Relaxed structures: Li

In pure Li, every Li atom was replaced by Mg or Ti. Each began in the structure of Li, and the atoms and the lattice relaxed within its symmetry.

Li (P63/mmc), relaxed in vdW-DF2 (SIESTA):
{"group": "P6_3/mmc", "cell": {"a": 3.022, "c": 4.951}, "sites": [["Li", "2c", "1/3", "2/3", 0.25]]}

Ti (P63/mmc), relaxed in vdW-DF2 (SIESTA):
{"group": "P6_3/mmc", "cell": {"a": 2.972, "c": 4.723}, "sites": [["Ti", "2c", "1/3", "2/3", 0.25]]}
